Computed properties of LiScPdGe (P-43m)

LiScPdGe was derived from LiScPdGe (F-43m) by rearranging the Sc and Ge atoms into a pattern of space group P-43m.

Method
Structure relaxed by r2SCAN in the program VASP. Relaxed separately: PBEsol (GPAW) and the machine-learned potential PET-OMat-S.

Computing times, on virtual CPUs of a shared Intel Xeon server
Method | k-points | One run
r2SCAN (VASP) | 6×6×6 | not given
r2SCAN (GPAW) | 6×6×6 | 23 min on 8 CPUs
PBEsol (GPAW) | 6×6×6 | 2.4 min on 6 CPUs
mBEEF (VASP) | 6×6×6 | not given
SCAN (VASP) | 6×6×6 | not given
HSE06 (VASP) | 3×3×3 | not given
PET-OMat-S | n/a | under 1 s on 1 CPU
One run is the wall time to compute the 16-atom cell from scratch, at fixed geometry with those k-points, plus any analysis of its bands, orbitals and charges, which differs between methods.

The density of states is a broadened average over interpolated bands, and can be 20% or more from the value at the Fermi level itself.

Structure
data_LiScPdGe
_symmetry_space_group_name_H-M 'P-43m'
_symmetry_Int_Tables_number 215
_cell_length_a 6.392
_cell_length_b 6.392
_cell_length_c 6.392
_cell_angle_alpha 90
_cell_angle_beta 90
_cell_angle_gamma 90
loop_
_atom_site_label
_atom_site_fract_x
_atom_site_fract_y
_atom_site_fract_z
Li1 0.2228 0.2228 0.2228
Sc1 0 0.5 0.5
Ge1 0 0 0
Ge2 0 0 0.5
Sc2 0.5 0.5 0.5
Pd1 0.2531 0.2531 0.7469

Properties
Formation energy (eV/atom): r2SCAN gives −0.540, PBEsol gives −0.547, PET-OMat-S gives −0.560
Volume per atom (Å³): r2SCAN gives 16.33, PBEsol gives 15.99, PET-OMat-S gives 16.60
Bulk modulus (GPa): PET-OMat-S gives 84
Density of states within 0.4 eV of E_F (states/eV per atom): r2SCAN gives 0.42, PBEsol gives 0.45

It has no band gap in r2SCAN.

Stability
At 0 K, PET-OMat-S finds no imaginary vibration at the zone centre. In r2SCAN another ordering, of space group F-43m, lies 270 meV/atom lower.